Relaxed structures from a DFT study of H on O's site in Dy2O3 (Ia-3)

They can include metastable forms and reference structures, such as a clean host or a free molecule. Learned potentials proposed many of the starting structures, and made any amorphous part.

A periodic cell (Dy32HO47, charge +1), relaxed in r2SCAN:
80
Lattice="0 0 -10.5989 0 10.5989 0 10.5989 0 0" pbc="T T T"
Dy 7.937 2.302 -10.596
Dy 0.005 5.314 -10.587
Dy 2.657 8.273 -10.585
Dy 5.307 10.593 -10.595
O 3.795 1.368 -9.565
O 6.799 3.927 -9.562
O 9.109 9.23 -9.565
O 1.497 6.672 -9.549
O 9.559 1.492 -9.232
O 1.045 3.796 -9.231
O 6.344 6.792 -9.231
O 4.25 9.105 -9.225
O 6.671 1.044 -9.112
O 3.924 4.252 -9.115
O 9.228 6.345 -9.105
O 1.369 9.564 -9.102
Dy 5.306 2.661 -8.313
Dy 0.002 7.939 -8.307
Dy 2.312 5.298 -7.952
Dy 7.611 5.297 -7.953
Dy 2.99 10.593 -7.957
Dy 8.277 10.596 -7.973
Dy 0.004 2.646 -7.602
Dy 5.299 7.944 -7.613
O 9.23 4.241 -6.793
O 3.924 6.347 -6.793
O 6.67 9.553 -6.794
O 1.383 1.047 -6.727
O 4.269 1.508 -6.689
O 6.344 3.799 -6.677
O 1.044 6.801 -6.673
O 9.545 9.086 -6.682
O 6.795 6.668 -6.351
O 3.801 9.232 -6.351
O 9.107 1.348 -6.347
O 1.506 3.924 -6.347
Dy 2.738 2.337 -5.374
Dy 10.553 10.507 -5.38
Dy 7.945 2.981 -5.304
Dy 0.004 5.303 -5.306
Dy 5.308 5.307 -5.302
Dy 2.654 7.613 -5.304
Dy 7.925 8.274 -5.298
Dy 5.301 10.585 -5.304
O 6.775 1.368 -4.258
O 3.81 3.934 -4.266
O 9.101 6.663 -4.256
O 1.496 9.276 -4.251
H 1.042 1.529 -3.946
O 9.589 3.767 -3.928
O 4.254 6.799 -3.93
O 6.34 9.102 -3.93
O 3.867 1.066 -3.829
O 6.683 4.245 -3.808
O 1.371 6.362 -3.809
O 9.227 9.557 -3.82
Dy 5.295 2.654 -2.993
Dy -0.001 7.948 -2.987
Dy 7.602 0.004 -2.655
Dy 2.99 5.31 -2.654
Dy 8.289 5.306 -2.655
Dy 2.363 10.537 -2.609
Dy 5.311 7.934 -2.309
Dy 10.546 2.708 -2.242
O 9.223 1.055 -1.5
O 1.362 4.265 -1.495
O 6.68 6.338 -1.504
O 3.933 9.543 -1.497
O 6.337 1.492 -1.376
O 4.247 3.808 -1.382
O 9.554 6.796 -1.376
O 1.061 9.09 -1.365
O 1.493 1.376 -1.136
O 6.796 9.225 -1.052
O 9.111 3.924 -1.044
O 3.807 6.672 -1.049
Dy -0.001 -0.001 -0.009
Dy 2.652 2.99 -0.012
Dy 5.3 5.299 -0.006
Dy 7.947 7.606 -0.001

A periodic cell (Dy32HO47, charge -1), relaxed in r2SCAN:
80
Lattice="0 0 -10.5989 0 10.5989 0 10.5989 0 0" pbc="T T T"
Dy 2.641 2.976 -10.586
Dy 10.587 5.28 -10.573
Dy 7.941 7.588 -10.59
Dy 2.649 8.255 -10.594
O 6.802 3.905 -9.555
O 9.115 9.205 -9.567
O 3.801 1.346 -9.547
O 1.485 6.663 -9.539
O 9.557 1.471 -9.23
O 1.031 3.78 -9.216
O 6.336 6.764 -9.224
O 4.255 9.082 -9.221
O 6.67 1.02 -9.109
O 3.931 4.232 -9.107
O 9.219 6.338 -9.079
O 1.372 9.54 -9.086
Dy 5.301 2.628 -8.284
Dy 0.005 7.918 -8.27
Dy 2.312 5.288 -7.954
Dy 8.279 10.565 -7.962
Dy 7.629 5.263 -7.936
Dy 2.989 10.591 -7.926
Dy 0.002 2.621 -7.599
Dy 5.3 7.926 -7.607
O 9.252 4.216 -6.76
O 3.935 6.331 -6.797
O 6.663 9.531 -6.79
O 1.367 1.022 -6.749
O 4.267 1.473 -6.668
O 6.366 3.776 -6.676
O 9.528 9.06 -6.679
O 1.056 6.755 -6.644
O 9.077 1.321 -6.378
O 1.528 3.894 -6.438
O 6.81 6.649 -6.362
O 3.803 9.208 -6.341
Dy 2.627 2.371 -5.26
Dy 7.965 2.953 -5.29
Dy 5.327 5.281 -5.301
Dy 2.649 7.595 -5.295
Dy 7.953 8.242 -5.293
Dy 10.571 10.549 -5.322
Dy 5.287 10.583 -5.294
Dy 0.117 5.155 -5.174
O 6.789 1.338 -4.252
O 3.93 3.896 -4.294
O 1.489 9.243 -4.264
O 9.127 6.63 -4.241
H 1.44 3.741 -3.851
O 9.454 3.791 -3.886
O 4.251 6.755 -3.934
O 6.335 9.065 -3.926
O 3.901 1.032 -3.79
O 6.679 4.24 -3.798
O 1.392 6.42 -3.772
O 9.205 9.501 -3.817
Dy 5.317 2.627 -2.998
Dy 10.588 7.936 -2.983
Dy 2.929 5.18 -2.72
Dy 7.628 10.579 -2.652
Dy 8.282 5.286 -2.646
Dy 2.324 10.547 -2.638
Dy 0.06 2.706 -2.36
Dy 5.281 7.902 -2.31
O 9.23 1.028 -1.487
O 6.659 6.326 -1.489
O 3.932 9.521 -1.487
O 6.353 1.468 -1.37
O 4.246 3.757 -1.381
O 1.379 4.281 -1.376
O 9.543 6.788 -1.355
O 1.053 9.081 -1.359
O 1.511 1.367 -1.092
O 9.112 3.914 -1.04
O 3.785 6.631 -1.045
O 6.794 9.203 -1.043
Dy 7.968 2.287 -0.014
Dy 5.284 5.272 -0.014
Dy 0.005 10.595 -0.013
Dy 5.301 10.58 -0.001

A periodic cell (Dy32HO47, charge -1, atomic moments summing to 1.2 μB), relaxed in r2SCAN:
80
Lattice="0 0 -10.5989 0 10.5989 0 10.5989 0 0" pbc="T T T"
Dy 10.59 5.296 -10.589
Dy 2.654 8.273 -10.587
O 3.785 1.37 -9.562
O 6.801 3.93 -9.565
O 9.117 9.221 -9.568
O 1.479 6.685 -9.548
O 9.567 1.494 -9.244
O 1.042 3.798 -9.236
O 6.335 6.789 -9.234
O 4.25 9.118 -9.224
O 6.663 1.048 -9.122
O 3.927 4.253 -9.125
O 9.22 6.358 -9.084
O 1.37 9.566 -9.084
Dy 5.301 2.658 -8.294
Dy 10.597 7.952 -8.268
Dy 2.319 5.31 -7.965
Dy 8.272 10.588 -7.978
Dy 2.967 0.022 -7.927
Dy 7.627 5.279 -7.939
Dy 0.003 2.645 -7.618
Dy 5.296 7.95 -7.618
O 9.258 4.239 -6.778
O 3.935 6.353 -6.801
O 6.652 9.554 -6.806
O 1.349 1.065 -6.701
O 4.246 1.515 -6.678
O 6.37 3.789 -6.678
O 1.063 6.798 -6.665
O 9.516 9.105 -6.669
O 9.06 1.365 -6.453
O 1.536 3.929 -6.428
O 6.809 6.671 -6.374
O 3.79 9.235 -6.357
Dy 5.28 0.005 -5.31
Dy 10.488 0.015 -5.271
Dy 2.65 2.375 -5.276
Dy 8.007 2.943 -5.258
Dy 5.338 5.299 -5.31
Dy 2.645 7.63 -5.299
Dy 7.943 8.264 -5.299
Dy 0.08 5.239 -5.246
O 6.729 1.372 -4.285
O 3.907 3.93 -4.316
O 9.119 6.657 -4.261
O 1.475 9.267 -4.243
H 1.148 1.358 -3.919
O 9.515 3.877 -3.902
O 4.259 6.791 -3.942
O 6.33 9.105 -3.942
O 3.891 1.05 -3.803
O 6.688 4.257 -3.797
O 1.394 6.407 -3.801
O 9.197 9.457 -3.793
Dy 5.305 2.651 -3.013
Dy 10.597 7.938 -2.983
Dy 7.654 0.046 -2.701
Dy 2.948 5.225 -2.712
Dy 8.289 5.316 -2.659
Dy 2.352 10.54 -2.624
Dy 10.574 2.684 -2.369
Dy 5.301 7.936 -2.321
O 6.664 6.353 -1.497
O 3.939 9.537 -1.491
O 9.224 1.024 -1.441
O 6.349 1.503 -1.387
O 4.245 3.793 -1.392
O 1.362 4.305 -1.426
O 9.544 6.799 -1.36
O 1.06 9.086 -1.355
O 1.493 1.376 -1.13
O 9.112 3.917 -1.061
O 3.79 6.66 -1.053
O 6.802 9.237 -1.055
Dy 0.002 0.005 -0.012
Dy 5.31 0.006 -0.014
Dy 7.962 2.302 -0.014
Dy 2.632 2.995 -0.026
Dy 5.289 5.296 -0.022
Dy 7.942 7.614 -0.002

A periodic cell (Dy32HO47, atomic moments summing to 0.6 μB), relaxed in r2SCAN:
80
Lattice="0 0 -10.5989 0 10.5989 0 10.5989 0 0" pbc="T T T"
Dy 10.592 5.314 -10.57
Dy 2.65 8.273 -10.595
O 3.797 1.372 -9.556
O 6.804 3.925 -9.575
O 9.105 9.236 -9.568
O 1.489 6.686 -9.54
O 9.557 1.496 -9.233
O 1.042 3.799 -9.217
O 6.334 6.791 -9.239
O 4.246 9.113 -9.228
O 6.674 1.048 -9.121
O 3.931 4.258 -9.116
O 9.217 6.366 -9.09
O 1.367 9.575 -9.094
Dy 5.303 2.659 -8.301
Dy 0.003 7.943 -8.291
Dy 8.276 -0.001 -7.971
Dy 2.317 5.309 -7.956
Dy 7.619 5.293 -7.958
Dy 2.986 0.014 -7.939
Dy 0.005 2.646 -7.602
Dy 5.3 7.952 -7.621
O 9.244 4.239 -6.788
O 3.934 6.357 -6.801
O 6.666 9.558 -6.798
O 1.373 1.05 -6.712
O 4.252 1.526 -6.664
O 6.358 3.807 -6.69
O 1.048 6.791 -6.66
O 9.536 9.082 -6.683
O 1.526 3.921 -6.399
O 6.814 6.679 -6.374
O 3.8 9.234 -6.353
O 9.102 1.344 -6.35
Dy 10.559 10.511 -5.366
Dy 5.288 0.002 -5.308
Dy 2.657 2.381 -5.274
Dy 7.944 2.98 -5.31
Dy 5.333 5.319 -5.311
Dy 2.656 7.612 -5.301
Dy 7.935 8.269 -5.296
Dy 0.064 5.235 -5.242
O 6.782 1.362 -4.263
O 3.914 3.93 -4.327
O 9.114 6.653 -4.253
O 1.498 9.268 -4.26
H 0.908 1.359 -3.903
O 9.515 3.766 -3.929
O 4.253 6.785 -3.936
O 6.333 9.095 -3.933
O 3.878 1.051 -3.815
O 6.689 4.254 -3.81
O 1.381 6.398 -3.796
O 9.22 9.538 -3.819
Dy 5.307 2.652 -3.008
Dy 10.596 7.947 -2.983
Dy 7.614 0.002 -2.657
Dy 2.951 5.219 -2.71
Dy 8.293 5.296 -2.655
Dy 2.34 10.563 -2.622
Dy 0.062 2.745 -2.324
Dy 5.286 7.926 -2.314
O 9.243 1.056 -1.521
O 6.672 6.342 -1.509
O 3.921 9.55 -1.5
O 6.346 1.49 -1.382
O 4.254 3.792 -1.393
O 1.374 4.324 -1.392
O 9.546 6.804 -1.367
O 1.054 9.1 -1.365
O 1.502 1.388 -1.104
O 9.14 3.922 -1.059
O 3.786 6.656 -1.06
O 6.786 9.227 -1.053
Dy 5.301 0.003 -0.003
Dy 10.594 0.012 -0.022
Dy 7.962 2.307 -0.025
Dy 2.651 3.005 -0.003
Dy 5.29 5.298 -0.023
Dy 7.94 7.612 -0.003

A periodic cell (Dy32HO47, charge -1), relaxed in r2SCAN:
80
Lattice="0 0 -10.5989 0 10.5989 0 10.5989 0 0" pbc="T T T"
O 3.799 1.384 -9.599
O 6.801 3.943 -9.571
O 1.499 6.689 -9.588
O 9.124 9.229 -9.58
O 9.576 1.507 -9.254
O 1.052 3.817 -9.264
O 6.353 6.801 -9.253
O 4.273 9.121 -9.26
O 6.675 1.059 -9.143
O 3.932 4.267 -9.143
O 9.236 6.356 -9.114
O 1.388 9.557 -9.119
Dy 5.311 2.665 -8.315
Dy 0.009 7.967 -8.303
Dy 2.987 0.019 -7.971
Dy 8.288 0.002 -7.997
Dy 2.325 5.321 -7.99
Dy 7.628 5.287 -7.954
Dy 0.014 2.657 -7.638
Dy 5.307 7.954 -7.642
O 1.37 1.071 -6.777
O 9.255 4.258 -6.796
O 3.939 6.353 -6.819
O 6.671 9.551 -6.838
O 4.277 1.478 -6.73
O 6.37 3.793 -6.685
O 1.069 6.823 -6.702
O 9.551 9.134 -6.687
O 9.077 1.39 -6.48
O 1.532 3.956 -6.409
O 6.807 6.673 -6.38
O 3.8 9.228 -6.391
Dy 2.694 2.376 -5.374
Dy 5.29 0.004 -5.338
Dy 10.475 0.09 -5.257
Dy 0.033 5.304 -5.314
Dy 5.333 5.298 -5.326
Dy 2.655 7.639 -5.327
Dy 7.958 8.287 -5.33
Dy 8.042 2.939 -5.236
O 6.698 1.396 -4.32
O 3.834 3.953 -4.294
O 9.12 6.688 -4.294
O 1.483 9.291 -4.277
O 4.273 6.82 -3.959
O 6.36 9.127 -3.967
O 3.91 1.049 -3.852
H 9.292 1.439 -3.911
O 9.571 3.948 -3.915
O 6.689 4.261 -3.808
O 1.399 6.38 -3.837
O 9.216 9.465 -3.818
Dy 5.29 2.659 -3.032
Dy 0.018 7.959 -3.016
Dy 7.687 0.097 -2.752
Dy 2.988 5.3 -2.684
Dy 8.302 5.339 -2.678
Dy 2.346 10.595 -2.678
Dy 10.524 2.621 -2.387
Dy 5.332 7.979 -2.345
O 1.362 4.283 -1.52
O 6.674 6.374 -1.517
O 3.95 9.569 -1.526
O 9.22 1.031 -1.412
O 6.359 1.53 -1.416
O 4.253 3.819 -1.402
O 9.561 6.816 -1.391
O 1.071 9.105 -1.39
O 1.483 1.381 -1.123
O 9.093 3.939 -1.073
O 3.815 6.685 -1.074
O 6.827 9.259 -1.084
Dy 2.633 3.001 -0.057
Dy 0.017 0.011 -0.019
Dy 5.327 0.02 -0.048
Dy 7.962 2.317 -0.017
Dy 0.003 5.302 -0.035
Dy 5.31 5.309 -0.033
Dy 7.956 7.63 -0.027
Dy 2.667 8.298 -0.025

A periodic cell (Dy64HO95, charge +1), relaxed in r2SCAN:
160
Lattice="-10.5989 -10.5989 0 -10.5989 0 -10.5989 0 -10.5989 -10.5989" pbc="T T T"
O -12.1 -11.972 -20.148
O -14.852 -14.405 -19.829
O -17.266 -16.942 -19.704
Dy -12.926 -10.598 -18.565
Dy -13.59 -15.899 -18.547
Dy -15.901 -13.251 -18.209
Dy -10.597 -7.952 -18.2
O -17.27 -14.855 -17.393
O -14.527 -11.648 -17.394
O -16.925 -19.689 -17.279
O -14.856 -17.392 -17.271
O -11.649 -12.11 -17.275
O -9.214 -9.552 -17.321
O -19.691 -17.277 -16.942
O -14.401 -14.527 -16.944
O -12.087 -9.249 -16.939
Dy -10.642 -10.69 -15.974
Dy -7.861 -8.262 -15.968
Dy -13.251 -18.207 -15.897
Dy -15.891 -15.888 -15.896
Dy -10.602 -15.895 -15.897
Dy -18.549 -13.588 -15.899
Dy -13.273 -12.918 -15.891
O -14.421 -19.826 -14.85
O -17.39 -17.262 -14.86
O -14.404 -9.23 -14.857
O -12.097 -14.518 -14.848
O -9.1 -11.919 -14.849
O -11.646 -17.39 -14.527
O -16.944 -14.399 -14.524
O -14.854 -12.096 -14.524
H -9.558 -9.083 -14.542
O -11.609 -6.837 -14.528
O -14.529 -16.946 -14.396
O -19.827 -14.856 -14.403
O -9.226 -14.831 -14.401
O -11.966 -11.633 -14.412
O -6.731 -9.532 -14.424
Dy -15.901 -18.542 -13.587
Dy -10.603 -13.251 -13.581
Dy -12.908 -5.295 -13.254
Dy -18.205 -15.885 -13.248
Dy -12.908 -15.898 -13.245
Dy -8.232 -10.661 -13.204
Dy -13.597 -10.598 -13.25
Dy -2.991 -10.599 -13.248
Dy -10.6 -18.546 -12.908
Dy -5.284 -13.267 -12.908
Dy -15.901 -13.246 -12.902
Dy -10.65 -7.895 -12.839
O -11.976 -20.15 -12.094
O -9.228 -16.94 -12.095
O -14.528 -14.851 -12.093
O -6.66 -11.657 -12.095
O -17.274 -11.641 -12.092
O -11.97 -9.548 -12.098
O -9.235 -6.336 -12.092
O -11.641 -14.398 -11.969
O -20.158 -12.096 -11.966
O -9.535 -12.107 -11.964
O -14.852 -9.104 -11.973
O -4.264 -9.105 -11.971
O -6.352 -6.79 -11.975
O -11.645 -3.809 -11.972
O -9.104 -9.221 -11.736
O -12.097 -17.269 -11.642
O -17.4 -14.52 -11.64
O -6.787 -14.53 -11.646
O -14.403 -11.969 -11.642
O -3.802 -11.974 -11.646
O -12.085 -6.678 -11.641
Dy -10.604 -21.193 -10.603
Dy -7.95 -18.206 -10.603
Dy -15.899 -15.894 -10.598
Dy -10.602 -15.904 -10.595
Dy -13.251 -13.591 -10.597
Dy -18.548 -12.9 -10.6
Dy -7.943 -12.929 -10.58
Dy -15.902 -10.599 -10.601
Dy -10.597 -10.607 -10.6
Dy -5.289 -10.603 -10.588
Dy -13.258 -8.304 -10.589
Dy -2.653 -8.286 -10.602
Dy -7.946 -7.608 -10.606
Dy -10.591 -5.282 -10.586
Dy -13.249 -2.993 -10.599
O -12.086 -11.967 -9.565
O -6.807 -9.233 -9.569
O -14.393 -6.673 -9.56
O -3.809 -6.671 -9.554
O -9.102 -14.532 -9.55
O -17.396 -9.225 -9.548
O -9.102 -3.922 -9.55
O -9.553 -17.402 -9.221
O -14.856 -14.402 -9.224
O -16.949 -12.089 -9.22
O -6.343 -12.098 -9.228
O -11.633 -9.107 -9.234
O -1.051 -9.102 -9.22
O -9.555 -6.799 -9.233
O -11.971 -14.852 -9.1
O -9.226 -11.643 -9.109
O -14.52 -9.556 -9.106
O -3.935 -9.552 -9.103
O -6.681 -6.346 -9.11
O -11.971 -4.256 -9.104
O -9.233 -1.033 -9.09
Dy -10.6 -13.25 -8.29
Dy -15.884 -7.942 -8.307
Dy -5.308 -7.945 -8.293
Dy -10.596 -2.659 -8.304
Dy -8.287 -15.898 -7.952
Dy -18.206 -10.604 -7.954
Dy -12.901 -10.601 -7.95
Dy -7.611 -10.598 -7.948
Dy -8.291 -5.301 -7.945
Dy -2.99 -5.302 -7.95
Dy -10.6 -7.948 -7.605
Dy -5.299 -2.651 -7.606
O -14.528 -11.64 -6.792
O -9.23 -9.554 -6.796
O -1.367 -6.358 -6.795
O -11.973 -6.341 -6.793
O -6.677 -4.25 -6.791
O -9.555 -14.408 -6.672
O -11.647 -12.098 -6.674
O -6.348 -9.103 -6.676
O -4.254 -6.801 -6.674
O -9.555 -3.79 -6.669
O -6.798 -11.972 -6.348
O -12.1 -9.226 -6.346
O -9.106 -6.667 -6.344
O -3.804 -3.929 -6.346
O -6.798 -1.364 -6.343
Dy -10.591 -15.896 -5.304
Dy -13.247 -12.91 -5.301
Dy -10.601 -10.598 -5.298
Dy -5.308 -10.598 -5.302
Dy -7.953 -8.291 -5.299
Dy -2.654 -7.617 -5.304
Dy -5.299 -5.302 -5.302
Dy -7.945 -2.987 -5.3
Dy -5.29 -0.013 -5.299
O -9.106 -11.972 -4.253
O -6.794 -6.67 -4.256
O -1.497 -3.942 -4.257
O -9.558 -9.102 -3.928
O -6.343 -3.801 -3.929
O -4.26 -1.496 -3.928
O -11.976 -11.65 -3.803
O -6.674 -9.554 -3.805
O -3.913 -6.35 -3.81
Dy -10.598 -13.247 -2.991
Dy -5.302 -7.951 -2.995
Dy -8.295 -10.597 -2.651
Dy -7.609 -5.3 -2.652
O -3.917 -4.265 -1.502
O -6.343 -6.797 -1.376
O -9.107 -9.226 -1.043
Dy -5.299 -5.304 -0.003

A periodic cell (Dy64HO95, charge -1), relaxed in r2SCAN:
160
Lattice="-10.5989 -10.5989 0 -10.5989 0 -10.5989 0 -10.5989 -10.5989" pbc="T T T"
O -12.089 -11.969 -20.165
O -14.857 -14.402 -19.83
O -17.263 -16.947 -19.713
Dy -13.586 -15.9 -18.553
Dy -12.916 -10.603 -18.558
Dy -15.9 -13.249 -18.21
Dy -10.597 -7.953 -18.21
O -17.257 -14.849 -17.403
O -14.535 -11.64 -17.396
O -9.232 -9.557 -17.354
O -16.931 -19.705 -17.27
O -14.831 -17.397 -17.279
O -11.671 -12.118 -17.284
O -19.666 -17.288 -17.057
O -14.385 -14.52 -16.964
O -12.114 -9.25 -16.977
Dy -15.907 -21.189 -15.902
Dy -13.24 -18.204 -15.9
Dy -15.872 -15.89 -15.901
Dy -10.596 -15.894 -15.897
Dy -18.549 -13.585 -15.898
Dy -13.258 -12.912 -15.898
Dy -15.898 -10.602 -15.893
Dy -10.623 -10.63 -15.929
Dy -7.971 -8.199 -15.861
Dy -10.476 -5.43 -15.778
O -14.395 -19.83 -14.856
O -17.255 -17.282 -14.89
O -12.095 -14.534 -14.857
O -9.108 -11.959 -14.857
O -14.414 -9.233 -14.851
O -11.625 -17.396 -14.528
O -16.943 -14.421 -14.537
O -14.866 -12.101 -14.528
O -11.758 -6.787 -14.488
H -9.155 -6.837 -14.455
O -14.483 -16.944 -14.405
O -19.803 -14.761 -14.376
O -9.223 -14.846 -14.4
O -11.985 -11.681 -14.412
O -6.687 -9.547 -14.394
Dy -15.879 -18.545 -13.598
Dy -10.602 -13.246 -13.592
Dy -18.269 -15.997 -13.32
Dy -13.565 -10.589 -13.254
Dy -2.99 -10.605 -13.251
Dy -12.92 -5.29 -13.251
Dy -12.897 -15.898 -13.248
Dy -8.268 -10.627 -13.24
Dy -10.536 -7.87 -12.973
Dy -10.593 -18.549 -12.906
Dy -15.915 -13.273 -12.915
Dy -5.293 -13.251 -12.907
O -11.965 -20.155 -12.103
O -9.224 -16.939 -12.104
O -14.524 -14.86 -12.097
O -17.268 -11.651 -12.097
O -6.661 -11.653 -12.089
O -11.966 -9.543 -12.083
O -11.642 -14.396 -11.972
O -20.147 -12.088 -11.967
O -9.545 -12.102 -11.969
O -14.851 -9.102 -11.972
O -4.24 -9.109 -11.971
O -6.346 -6.818 -11.976
O -9.218 -6.304 -11.972
O -11.647 -3.795 -11.959
O -17.408 -14.545 -11.654
O -9.089 -9.214 -11.694
O -12.09 -17.272 -11.646
O -6.798 -14.527 -11.641
O -14.398 -11.973 -11.649
O -3.802 -11.969 -11.64
O -12.085 -6.661 -11.643
Dy -7.944 -18.207 -10.603
Dy -15.91 -15.899 -10.615
Dy -10.596 -15.898 -10.601
Dy -13.25 -13.593 -10.598
Dy -18.544 -12.92 -10.604
Dy -7.949 -12.907 -10.591
Dy -21.189 -10.598 -10.598
Dy -15.893 -10.602 -10.604
Dy -10.598 -10.583 -10.618
Dy -5.298 -10.59 -10.602
Dy -13.226 -8.29 -10.614
Dy -2.645 -8.29 -10.602
Dy -7.955 -7.6 -10.591
Dy -15.894 -5.305 -10.599
Dy -10.605 -5.299 -10.577
Dy -13.247 -2.989 -10.598
O -9.107 -14.521 -9.563
O -12.086 -11.973 -9.556
O -17.394 -9.229 -9.552
O -14.397 -6.67 -9.562
O -3.794 -6.673 -9.551
O -6.795 -9.23 -9.55
O -9.102 -3.92 -9.533
O -9.56 -17.4 -9.259
O -14.849 -14.408 -9.224
O -16.941 -12.097 -9.225
O -6.339 -12.091 -9.228
O -11.631 -9.103 -9.224
O -1.046 -9.105 -9.239
O -9.553 -6.795 -9.191
O -11.966 -14.857 -9.101
O -9.224 -11.646 -9.098
O -14.519 -9.557 -9.106
O -3.929 -9.555 -9.108
O -6.669 -6.343 -9.098
O -11.978 -4.236 -9.086
O -9.225 -1.035 -9.097
Dy -10.59 -13.264 -8.272
Dy -15.896 -7.953 -8.286
Dy -5.293 -7.945 -8.292
Dy -10.594 -2.645 -8.292
Dy -8.282 -15.891 -7.963
Dy -12.899 -10.6 -7.952
Dy -18.206 -10.587 -7.928
Dy -7.607 -10.598 -7.949
Dy -8.291 -5.298 -7.944
Dy -2.968 -5.312 -7.931
Dy -10.595 -7.95 -7.6
Dy -5.294 -2.652 -7.605
O -14.518 -11.649 -6.794
O -9.223 -9.552 -6.793
O -1.348 -6.364 -6.766
O -11.962 -6.34 -6.795
O -6.673 -4.251 -6.792
O -9.54 -14.43 -6.654
O -11.639 -12.096 -6.671
O -6.342 -9.098 -6.671
O -4.254 -6.797 -6.672
O -9.551 -3.797 -6.665
O -6.796 -11.965 -6.35
O -12.093 -9.228 -6.345
O -9.098 -6.669 -6.331
O -3.799 -3.933 -6.344
O -6.791 -1.374 -6.341
Dy -13.229 -12.928 -5.294
Dy -10.596 -10.6 -5.299
Dy -7.947 -8.294 -5.296
Dy -2.641 -7.624 -5.293
Dy -5.295 -5.305 -5.3
Dy -7.945 -2.988 -5.3
O -9.096 -11.944 -4.261
O -6.802 -6.671 -4.257
O -1.466 -3.941 -4.245
O -9.555 -9.099 -3.927
O -6.344 -3.801 -3.927
O -4.247 -1.505 -3.928
O -11.971 -11.637 -3.81
O -6.676 -9.554 -3.803
O -3.959 -6.338 -3.797
Dy -10.6 -13.243 -2.989
Dy -5.3 -7.953 -2.991
Dy -7.603 -5.298 -2.65
Dy -8.288 -10.599 -2.648
O -3.937 -4.245 -1.491
O -6.344 -6.794 -1.377
O -9.097 -9.223 -1.048
